Relaxed structures: Mg2GaVP4

Biaxial strain was applied to Mg2GaVP4 in the (100) plane. Positive strain is tensile. The atoms and the rest of the lattice relaxed, so that the only stress is the imposed one.

Mg2GaVP4 (I-4), relaxed in r2SCAN+D3(BJ)-ATM (our DFT code):
{"group": "I-4", "cell": {"a": 5.71, "c": 10.686}, "sites": [["Ga", "2c", 0, 0.5, 0.25], ["Mg", "2b", 0, 0, 0.5], ["Mg", "2d", 0, 0.5, 0.75], ["P", "8g", 0.2137, 0.2423, 0.1212], ["V", "2a", 0, 0, 0]]}

Mg2GaVP4 (I-4), relaxed in optB88-vdW (SIESTA):
{"group": "I-4", "cell": {"a": 5.778, "c": 10.896}, "sites": [["Ga", "2c", 0, 0.5, 0.25], ["Mg", "2b", 0, 0, 0.5], ["Mg", "2d", 0, 0.5, 0.75], ["P", "8g", 0.2156, 0.2403, 0.12], ["V", "2a", 0, 0, 0]]}

Mg2GaVP4 (I-4), -1% biaxial strain in the (100) plane, relaxed in r2SCAN (our DFT code):
{"group": "C2", "cell": {"a": 8.113, "b": 10.634, "c": 5.672, "beta": 134.36}, "sites": [["Ga", "2b", 0, 0.2491, 0.5], ["Mg", "2a", 0, 0.5008, 0], ["Mg", "2b", 0, 0.7508, 0.5], ["P", "4c", 0.2138, 0.1211, 0.9729], ["P", "4c", 0.2437, 0.879, 0.4567], ["V", "2a", 0, 0.999, 0]]}

Mg2GaVP4 (I-4), -1% biaxial strain in the (100) plane, relaxed in PBEsol (our DFT code):
{"group": "C2", "cell": {"a": 8.099, "b": 10.563, "c": 5.659, "beta": 134.31}, "sites": [["Ga", "2b", 0, 0.7519, 0.5], ["Mg", "2a", 0, 0.4987, 0], ["Mg", "2b", 0, 0.2482, 0.5], ["P", "4c", 0.2132, 0.8793, 0.453], ["P", "4c", 0.2448, 0.1205, 0.0334], ["V", "2a", 0, 0.0015, 0]]}

Mg2GaVP4 (I-4), -1% biaxial strain in the (100) plane, relaxed in r2SCAN+D3(BJ)-ATM (our DFT code):
{"group": "C2", "cell": {"a": 8.087, "b": 10.58, "c": 5.653, "beta": 134.35}, "sites": [["Ga", "2b", 0, 0.751, 0.5], ["Mg", "2a", 0, 0.4991, 0], ["Mg", "2b", 0, 0.2491, 0.5], ["P", "4c", 0.2144, 0.8788, 0.4554], ["P", "4c", 0.244, 0.1211, 0.0305], ["V", "2a", 0, 0.0011, 0]]}

Mg2GaVP4 (I-4), -1% biaxial strain in the (100) plane, relaxed in optB88-vdW (SIESTA):
{"group": "C2", "cell": {"a": 8.181, "b": 10.788, "c": 5.72, "beta": 134.34}, "sites": [["Ga", "2b", 0, 0.249, 0.5], ["Mg", "2a", 0, 0.5008, 0], ["Mg", "2b", 0, 0.7508, 0.5], ["P", "4c", 0.2163, 0.1201, 0.9773], ["P", "4c", 0.242, 0.8801, 0.4576], ["V", "2a", 0, 0.9989, 0]]}

Mg2GaVP4 (I-4), +1% biaxial strain in the (100) plane, relaxed in r2SCAN (our DFT code):
{"group": "C2", "cell": {"a": 8.092, "b": 10.849, "c": 5.657, "beta": 134.35}, "sites": [["Ga", "2b", 0, 0.7509, 0.5], ["Mg", "2a", 0, 0.4992, 0], ["Mg", "2b", 0, 0.2492, 0.5], ["P", "4c", 0.2131, 0.8788, 0.9726], ["P", "4c", 0.2434, 0.121, 0.4557], ["V", "2a", 0, 0.001, 0]]}

Mg2GaVP4 (I-4), +1% biaxial strain in the (100) plane, relaxed in PBEsol (our DFT code):
{"group": "C2", "cell": {"a": 8.068, "b": 10.776, "c": 5.637, "beta": 134.31}, "sites": [["Ga", "2b", 0, 0.7516, 0.5], ["Mg", "2a", 0, 0.4989, 0], ["Mg", "2b", 0, 0.2486, 0.5], ["P", "4c", 0.2123, 0.8792, 0.9727], ["P", "4c", 0.2442, 0.1206, 0.455], ["V", "2a", 0, 0.0014, 0]]}

Mg2GaVP4 (I-4), +1% biaxial strain in the (100) plane, relaxed in r2SCAN+D3(BJ)-ATM (our DFT code):
{"group": "C2", "cell": {"a": 8.064, "b": 10.794, "c": 5.637, "beta": 134.34}, "sites": [["Ga", "2b", 0, 0.7508, 0.5], ["Mg", "2a", 0, 0.4992, 0], ["Mg", "2b", 0, 0.2493, 0.5], ["P", "4c", 0.2137, 0.8787, 0.9729], ["P", "4c", 0.2435, 0.1211, 0.4565], ["V", "2a", 0, 0.001, 0]]}

Mg2GaVP4 (I-4), +1% biaxial strain in the (100) plane, relaxed in optB88-vdW (SIESTA):
{"group": "C2", "cell": {"a": 8.156, "b": 11.006, "c": 5.704, "beta": 134.32}, "sites": [["Ga", "2b", 0, 0.7508, 0.5], ["Mg", "2a", 0, 0.4993, 0], ["Mg", "2b", 0, 0.2495, 0.5], ["P", "4c", 0.2156, 0.8798, 0.977], ["P", "4c", 0.2414, 0.1198, 0.4565], ["V", "2a", 0, 0.001, 0]]}

Mg2GaVP4 (I-4), +2% biaxial strain in the (100) plane, relaxed in r2SCAN (our DFT code):
{"group": "C2", "cell": {"a": 8.082, "b": 10.956, "c": 5.586, "beta": 133.69}, "sites": [["Ga", "2b", 0, 0.7515, 0.5], ["Mg", "2a", 0, 0.4986, 0], ["Mg", "2b", 0, 0.2488, 0.5], ["P", "4c", 0.213, 0.8787, 0.9739], ["P", "4c", 0.2442, 0.1209, 0.4559], ["V", "2a", 0, 0.0019, 0]]}

Mg2GaVP4 (I-4), +2% biaxial strain in the (100) plane, relaxed in PBEsol (our DFT code):
{"group": "C2", "cell": {"a": 8.051, "b": 10.883, "c": 5.559, "beta": 133.6}, "sites": [["Ga", "2b", 0, 0.7526, 0.5], ["Mg", "2a", 0, 0.4981, 0], ["Mg", "2b", 0, 0.2478, 0.5], ["P", "4c", 0.2125, 0.879, 0.9748], ["P", "4c", 0.2456, 0.1204, 0.4553], ["V", "2a", 0, 0.0025, 0]]}

Mg2GaVP4 (I-4), +2% biaxial strain in the (100) plane, relaxed in r2SCAN+D3(BJ)-ATM (our DFT code):
{"group": "C2", "cell": {"a": 8.053, "b": 10.901, "c": 5.564, "beta": 133.68}, "sites": [["Ga", "2b", 0, 0.7515, 0.5], ["Mg", "2a", 0, 0.4984, 0], ["Mg", "2b", 0, 0.2488, 0.5], ["P", "4c", 0.2136, 0.8786, 0.9744], ["P", "4c", 0.2446, 0.121, 0.4568], ["V", "2a", 0, 0.0019, 0]]}

Mg2GaVP4 (I-4), +2% biaxial strain in the (100) plane, relaxed in optB88-vdW (SIESTA):
{"group": "C2", "cell": {"a": 8.144, "b": 11.114, "c": 5.63, "beta": 133.65}, "sites": [["Ga", "2b", 0, 0.7516, 0.5], ["Mg", "2a", 0, 0.4987, 0], ["Mg", "2b", 0, 0.249, 0.5], ["P", "4c", 0.2156, 0.8797, 0.9786], ["P", "4c", 0.2424, 0.1197, 0.4568], ["V", "2a", 0, 0.0019, 0]]}

Mg2GaVP4 (I-4), +2% biaxial strain in the (100) plane, other dimensions held, relaxed in r2SCAN (our DFT code):
{"group": "C2", "cell": {"a": 8.184, "b": 10.956, "c": 5.73, "beta": 134.43}, "sites": [["Ga", "2b", 0, 0.7506, 0.5], ["Mg", "2a", 0, 0.4994, 0], ["Mg", "2b", 0, 0.2495, 0.5], ["P", "4c", 0.2113, 0.8791, 0.971], ["P", "4c", 0.2425, 0.1208, 0.4532], ["V", "2a", 0, 0.0008, 0]]}

Mg2GaVP4 (I-4), +2% biaxial strain in the (100) plane, other dimensions held, relaxed in PBEsol (our DFT code):
{"group": "C2", "cell": {"a": 8.165, "b": 10.883, "c": 5.716, "beta": 134.43}, "sites": [["Ga", "2b", 0, 0.751, 0.5], ["Mg", "2a", 0, 0.4992, 0], ["Mg", "2b", 0, 0.2491, 0.5], ["P", "4c", 0.2102, 0.8796, 0.9703], ["P", "4c", 0.243, 0.1203, 0.4522], ["V", "2a", 0, 0.001, 0]]}

Mg2GaVP4 (I-4), +2% biaxial strain in the (100) plane, other dimensions held, relaxed in r2SCAN+D3(BJ)-ATM (our DFT code):
{"group": "C2", "cell": {"a": 8.157, "b": 10.901, "c": 5.71, "beta": 134.43}, "sites": [["Ga", "2b", 0, 0.7506, 0.5], ["Mg", "2a", 0, 0.4994, 0], ["Mg", "2b", 0, 0.2495, 0.5], ["P", "4c", 0.2119, 0.879, 0.9713], ["P", "4c", 0.2427, 0.1208, 0.4541], ["V", "2a", 0, 0.0008, 0]]}

Mg2GaVP4 (I-4), +2% biaxial strain in the (100) plane, other dimensions held, relaxed in optB88-vdW (SIESTA):
{"group": "C2", "cell": {"a": 8.253, "b": 11.114, "c": 5.778, "beta": 134.43}, "sites": [["Ga", "2b", 0, 0.7506, 0.5], ["Mg", "2a", 0, 0.4995, 0], ["Mg", "2b", 0, 0.2496, 0.5], ["P", "4c", 0.214, 0.8803, 0.9758], ["P", "4c", 0.2404, 0.1195, 0.454], ["V", "2a", 0, 0.0008, 0]]}
